Relaxed structures: WV2O6

In WV2O6, one V atom in 8 was replaced by Mn or Sn. All runs used one cell of 36 atoms, in which the atoms and the lattice relaxed.

Mn substituting for V in WV2O6 (P42/mnm), 1 in 8, spin-polarized, relaxed in r2SCAN:
36
Lattice="-4.6108 4.6108 0 -4.6251 -4.6251 0 4.618 0.0072 8.8912" pbc="T T T"
O -3.258 -3.258 0.012
O -1.367 -1.367 0.012
W -4.618 -0.007 0.004
V -2.313 -2.313 1.445
O -3.702 -0.923 1.422
O -5.534 0.908 1.422
O -0.94 0.94 1.368
O -3.671 3.671 1.368
V -2.305 2.305 1.468
O -3.202 -3.202 2.989
O -6.017 -1.406 3.015
O -1.423 -1.423 2.989
V -4.618 -0.007 2.964
Mn 0 0 2.991
O -3.219 1.392 3.015
W -2.313 -2.313 4.427
O 0.957 -0.957 4.53
O -3.681 -0.944 4.458
O -5.555 0.929 4.458
O -0.957 0.957 4.53
W -2.305 2.305 4.459
O -1.388 -1.388 5.86
V -4.618 -0.007 5.947
O -3.233 1.378 5.886
O 1.388 1.388 5.86
O -1.378 3.233 5.886
V 0 0 5.95
V -2.313 -2.313 7.392
V -2.305 2.305 7.422
O -0.933 -3.692 7.457
O -3.692 -0.933 7.457
O 0.923 -0.923 7.478
O -0.923 0.923 7.478
O -1.366 -1.366 8.873
W -4.618 -0.007 8.876
O 1.366 1.366 8.873

Mn substituting for V in WV2O6 (P42/mnm), 1 in 8, spin-polarized, relaxed in PBEsol:
36
Lattice="-4.6136 4.6136 0 -4.629 -4.629 0 4.6213 0.0077 8.6701" pbc="T T T"
W -4.621 -0.008 0.007
V -2.315 -2.315 1.391
O -3.683 -0.946 1.433
O -5.559 0.93 1.433
O -0.942 0.942 1.366
O -3.672 3.672 1.366
V -2.307 2.307 1.469
O -3.214 -3.214 2.898
O -5.993 -1.38 2.904
O -1.415 -1.415 2.898
V -4.621 -0.008 2.869
Mn 0 0 2.914
O -3.249 1.364 2.904
W -2.315 -2.315 4.338
W -2.307 2.307 4.329
O -3.695 -0.934 4.352
O 0.947 -0.947 4.412
O -5.548 0.919 4.352
O -0.947 0.947 4.412
O -1.372 -1.372 5.741
O 1.372 1.372 5.741
V -4.621 -0.008 5.801
V 0 0 5.844
O -3.25 1.363 5.781
O -1.363 3.25 5.781
O -0.955 -3.674 7.229
V -2.315 -2.315 7.218
O -3.674 -0.955 7.229
V -2.307 2.307 7.206
O 0.945 -0.945 7.257
O -0.945 0.945 7.257
W -4.621 -0.008 8.636
O -1.372 -1.372 8.653
O -3.247 1.366 8.665
O 1.372 1.372 8.653
O -1.366 3.247 8.665

Sn substituting for V in WV2O6 (P42/mnm), 1 in 8, spin-polarized, relaxed in r2SCAN:
36
Lattice="-4.6418 4.6418 0 -4.6397 -4.6397 0 4.6408 -0.001 8.9515" pbc="T T T"
W -4.641 0.001 0.017
V -2.32 -2.32 1.441
O -3.724 -0.916 1.43
O -5.557 0.918 1.43
O -0.919 0.919 1.402
O -3.723 3.723 1.402
V -2.321 2.321 1.46
O -3.194 -3.194 3.036
O -1.446 -1.446 3.036
V -4.641 0.001 3.002
Sn 0 0 2.985
O -6.05 -1.408 3.06
O -3.231 1.41 3.06
O -3.684 -0.956 4.507
O 0.946 -0.946 4.536
O -0.946 0.946 4.536
O -5.598 0.958 4.507
W -2.321 2.321 4.498
W -2.32 -2.32 4.554
O -1.375 -1.375 5.917
O -3.245 1.397 5.901
O 1.375 1.375 5.917
O -1.397 3.245 5.901
V -4.641 0.001 5.973
V 0 0 6.058
V -2.32 -2.32 7.447
V -2.321 2.321 7.447
O -0.949 -3.691 7.483
O -3.691 -0.949 7.483
O 0.934 -0.934 7.541
O -0.934 0.934 7.541
W -4.641 0.001 8.814
O -1.369 -1.369 8.926
O -3.283 1.358 8.929
O 1.369 1.369 8.926
O -1.358 3.283 8.929

Sn substituting for V in WV2O6 (P42/mnm), 1 in 8, spin-polarized, relaxed in PBEsol (doubtful):
36
Lattice="-4.6726 4.6726 0 -4.6625 -4.6625 0 4.6676 -0.005 8.5361" pbc="T T T"
V -2.331 -2.331 1.316
O -0.96 0.96 1.311
O -3.713 3.713 1.311
O -3.708 -0.955 1.449
O -5.627 0.965 1.449
V -2.336 2.336 1.401
O -3.209 -3.209 2.839
O -1.454 -1.454 2.839
V -4.668 0.005 2.809
O -6.046 -1.374 2.868
Sn 0 0 2.862
O -3.289 1.384 2.868
O -3.72 -0.943 4.32
O -5.615 0.953 4.32
W -2.336 2.336 4.281
W -2.331 -2.331 4.367
O 0.973 -0.973 4.394
O -0.973 0.973 4.394
O -1.311 -1.311 5.67
O 1.311 1.311 5.67
O -3.308 1.364 5.687
O -1.364 3.308 5.687
V -4.668 0.005 5.795
V 0 0 5.958
V -2.331 -2.331 6.949
O -1.025 -3.637 7.083
O -3.637 -1.025 7.083
O 1.008 -1.008 7.141
O -1.008 1.008 7.141
V -2.336 2.336 7.109
W -4.668 0.005 8.334
O -1.375 -1.375 8.502
W 0 0 8.518
O -3.3 1.372 8.518
O 1.375 1.375 8.502
O -1.372 3.3 8.518
